Relaxed structures: Ba5Ga

In Ba5Ga, one Ba atom in 20 (site 2 of 3) was replaced by Sr, La or Eu. All runs used one cell of 24 atoms, in which the atoms and the lattice relaxed.

Ba5Ga (P4/mmm), relaxed in PBEsol:
{"group": "P4/mmm", "cell": {"a": 4.135, "c": 17.096}, "sites": [["Ba", "1a", 0, 0, 0], ["Ba", "2g", 0, 0, 0.3924], ["Ba", "2h", 0.5, 0.5, 0.1908], ["Ga", "1d", 0.5, 0.5, 0.5]]}

Ba5Ga (P4/mmm), relaxed in HSE06:
{"group": "P4/mmm", "cell": {"a": 4.276, "c": 18.331}, "sites": [["Ba", "1a", 0, 0, 0], ["Ba", "2g", 0, 0, 0.3961], ["Ba", "2h", 0.5, 0.5, 0.1937], ["Ga", "1d", 0.5, 0.5, 0.5]]}

Sr substituting for Ba (site 2 of 3) in Ba5Ga (P4/mmm), 1 in 20, relaxed in PBEsol:
{"group": "I4mm", "cell": {"a": 8.237, "c": 34.181}, "sites": [["Ba", "2a", 0, 0, 0.0004], ["Ba", "2a", 0, 0, 0.3051], ["Ba", "2a", 0, 0, 0.5008], ["Ba", "2a", 0, 0, 0.6955], ["Ba", "2a", 0, 0, 0.8018], ["Ba", "4b", 0, 0.5, 0.0006], ["Ba", "4b", 0, 0.5, 0.1956], ["Ba", "4b", 0, 0.5, 0.3035], ["Ba", "8c", 0.2484, 0.2484, 0.0964], ["Ba", "8c", 0.2495, 0.2495, 0.9049], ["Ga", "8c", 0.2451, 0.2451, 0.2488], ["Sr", "2a", 0, 0, 0.1966]]}

Sr substituting for Ba (site 2 of 3) in Ba5Ga (P4/mmm), 1 in 20, relaxed in r2SCAN:
{"group": "I4mm", "cell": {"a": 8.42, "c": 36.701}, "sites": [["Ba", "2a", 0, 0, 0.0005], ["Ba", "2a", 0, 0, 0.3024], ["Ba", "2a", 0, 0, 0.5009], ["Ba", "2a", 0, 0, 0.6985], ["Ba", "2a", 0, 0, 0.799], ["Ba", "4b", 0, 0.5, 0.0011], ["Ba", "4b", 0, 0.5, 0.1978], ["Ba", "4b", 0, 0.5, 0.3004], ["Ba", "8c", 0.248, 0.248, 0.0986], ["Ba", "8c", 0.2494, 0.2494, 0.9031], ["Ga", "8c", 0.2444, 0.2444, 0.2484], ["Sr", "2a", 0, 0, 0.1996]]}

Sr substituting for Ba (site 2 of 3) in Ba5Ga (P4/mmm), 1 in 20, relaxed in HSE06:
{"group": "I4mm", "cell": {"a": 8.519, "c": 36.58}, "sites": [["Ba", "2a", 0, 0, 0.0005], ["Ba", "2a", 0, 0, 0.3026], ["Ba", "2a", 0, 0, 0.501], ["Ba", "2a", 0, 0, 0.6974], ["Ba", "2a", 0, 0, 0.7999], ["Ba", "4b", 0, 0.5, 0.0008], ["Ba", "4b", 0, 0.5, 0.1974], ["Ba", "4b", 0, 0.5, 0.3015], ["Ba", "8c", 0.2482, 0.2482, 0.0982], ["Ba", "8c", 0.2498, 0.2498, 0.9033], ["Ga", "8c", 0.2455, 0.2455, 0.2486], ["Sr", "2a", 0, 0, 0.1985]]}

La substituting for Ba (site 2 of 3) in Ba5Ga (P4/mmm), 1 in 20, relaxed in PBEsol:
{"group": "I4mm", "cell": {"a": 8.217, "c": 33.835}, "sites": [["Ba", "2a", 0, 0, 0.0013], ["Ba", "2a", 0, 0, 0.3046], ["Ba", "2a", 0, 0, 0.502], ["Ba", "2a", 0, 0, 0.6969], ["Ba", "2a", 0, 0, 0.8019], ["Ba", "4b", 0, 0.5, 0.0022], ["Ba", "4b", 0, 0.5, 0.1932], ["Ba", "4b", 0, 0.5, 0.3008], ["Ba", "8c", 0.2463, 0.2463, 0.0987], ["Ba", "8c", 0.2496, 0.2496, 0.9048], ["Ga", "8c", 0.242, 0.242, 0.2459], ["La", "2a", 0, 0, 0.2035]]}

La substituting for Ba (site 2 of 3) in Ba5Ga (P4/mmm), 1 in 20, relaxed in r2SCAN:
{"group": "I4mm", "cell": {"a": 8.393, "c": 36.445}, "sites": [["Ba", "2a", 0, 0, 0.0008], ["Ba", "2a", 0, 0, 0.3033], ["Ba", "2a", 0, 0, 0.5013], ["Ba", "2a", 0, 0, 0.7006], ["Ba", "2a", 0, 0, 0.8], ["Ba", "4b", 0, 0.5, 0.0029], ["Ba", "4b", 0, 0.5, 0.195], ["Ba", "4b", 0, 0.5, 0.2973], ["Ba", "8c", 0.2465, 0.2465, 0.1005], ["Ba", "8c", 0.2495, 0.2495, 0.9028], ["Ga", "8c", 0.2407, 0.2407, 0.2457], ["La", "2a", 0, 0, 0.2075]]}

La substituting for Ba (site 2 of 3) in Ba5Ga (P4/mmm), 1 in 20, relaxed in HSE06:
{"group": "I4mm", "cell": {"a": 8.487, "c": 36.304}, "sites": [["Ba", "2a", 0, 0, 0.0012], ["Ba", "2a", 0, 0, 0.3041], ["Ba", "2a", 0, 0, 0.5016], ["Ba", "2a", 0, 0, 0.7], ["Ba", "2a", 0, 0, 0.8011], ["Ba", "4b", 0, 0.5, 0.0025], ["Ba", "4b", 0, 0.5, 0.1945], ["Ba", "4b", 0, 0.5, 0.2983], ["Ba", "8c", 0.2469, 0.2469, 0.1003], ["Ba", "8c", 0.2494, 0.2494, 0.9032], ["Ga", "8c", 0.2392, 0.2392, 0.2454], ["La", "2a", 0, 0, 0.2061]]}

Eu substituting for Ba (site 2 of 3) in Ba5Ga (P4/mmm), 1 in 20, spin-polarized, relaxed in PBEsol:
{"group": "I4mm", "cell": {"a": 8.215, "c": 33.924}, "sites": [["Ba", "2a", 0, 0, 0.0011], ["Ba", "2a", 0, 0, 0.3048], ["Ba", "2a", 0, 0, 0.5018], ["Ba", "2a", 0, 0, 0.6958], ["Ba", "2a", 0, 0, 0.8012], ["Ba", "4b", 0, 0.5, 0.0019], ["Ba", "4b", 0, 0.5, 0.1942], ["Ba", "4b", 0, 0.5, 0.302], ["Ba", "8c", 0.2468, 0.2468, 0.0982], ["Ba", "8c", 0.2494, 0.2494, 0.9049], ["Eu", "2a", 0, 0, 0.1999], ["Ga", "8c", 0.2404, 0.2404, 0.2467]]}

Eu substituting for Ba (site 2 of 3) in Ba5Ga (P4/mmm), 1 in 20, spin-polarized, relaxed in r2SCAN (doubtful: the cells may be in different spin or electronic states, so their differences needn't come from the stated change):
{"group": "I4mm", "cell": {"a": 8.38, "c": 36.791}, "sites": [["Ba", "2a", 0, 0, 0.0023], ["Ba", "2a", 0, 0, 0.3011], ["Ba", "2a", 0, 0, 0.5016], ["Ba", "2a", 0, 0, 0.6991], ["Ba", "2a", 0, 0, 0.7977], ["Ba", "4b", 0, 0.5, 0.0021], ["Ba", "4b", 0, 0.5, 0.1977], ["Ba", "4b", 0, 0.5, 0.299], ["Ba", "8c", 0.2479, 0.2479, 0.1007], ["Ba", "8c", 0.2488, 0.2488, 0.903], ["Eu", "2a", 0, 0, 0.2026], ["Ga", "8c", 0.2413, 0.2413, 0.2458]]}
